Crystal record: Tb2CuInC (P4/mmm)

Tb2CuInC was built from Y2FeInC (P4/mmm) by replacing Fe by Cu, then replacing Y by Tb.

PBEsol: plane-wave DFT (our DFT code), gave the structure
HSE06: hybrid DFT (our DFT code), at the PBEsol geometry
SevenNet-0: machine-learned potential, relaxed for itself
MVS: meta-GGA DFT (VASP), at the PBEsol geometry

Computing times, on virtual CPUs of a shared AMD EPYC server
Method | k-points | One run
PBEsol (our DFT code) | 7×7×9 | 44 s on 2 CPUs
MVS (VASP) | 7×7×9 | not given
r2SCAN (VASP) | 7×7×9 | not given
HSE06 (our DFT code) | 7×7×9 | 8.8 min on 12 CPUs
HSE12s (our DFT code) | 7×7×9 | 16 min on 12 CPUs
SevenNet-0 | n/a | under 1 s on 1 CPU
One run is the wall time to compute the 5-atom cell from scratch, at fixed geometry with those k-points, plus any analysis of its bands, orbitals and charges, which differs between methods.

The formation energy's elemental references include diamond-cubic C. PBEsol: Without U the 4f levels lie too near the Fermi level. HSE06: An open 4f shell can settle in one of several states, which need not be the lowest. MVS: Without U the 4f levels lie too near the Fermi level. HSE06 tends to make a metal's bands too wide and its moments too large, so a GGA is often nearer to measurement. MVS is the meta-GGA “made very simple”, a forerunner of SCAN. The density of states is a broadened average over interpolated bands, and can be 20% or more from the value at the Fermi level itself. Bulk Tb2CuInC (Tb2CuInC) was computed with parallel spins. At its relaxed geometry under PBEsol, the lower of two antiparallel starts ends within 15 meV per magnetic atom, so the true order is left open.

Property | Method and value
Formation energy (eV/atom) | PBEsol gives −0.257, SevenNet-0 gives −0.275
Spin moment per atom (μB) | PBEsol gives 2.48, HSE06 gives 2.55, MVS gives 2.52
Volume per atom (Å³) | PBEsol gives 18.86, SevenNet-0 gives 20.41
Bulk modulus (GPa) | SevenNet-0 gives 86
Density of states within 0.4 eV of E_F (states/eV per atom) | PBEsol gives 2.99, HSE06 gives 0.50, MVS gives 1.15

It has no band gap in PBEsol, and the states at the Fermi level are mainly Tb f. It has none in HSE06 or HSE12s either.

At 0 K, SevenNet-0 finds a vibration that is very soft or unstable.

The crystal is tetragonal (P4/mmm). Its primitive cell in extended XYZ format, in Å:
5
Lattice="4.9259 0 0 0 4.9259 0 0 0 3.8866" pbc="T T T"
C 0 0 1.943
Cu 0 0 0
Tb 0 2.463 1.943
Tb 2.463 0 1.943
In 2.463 2.463 0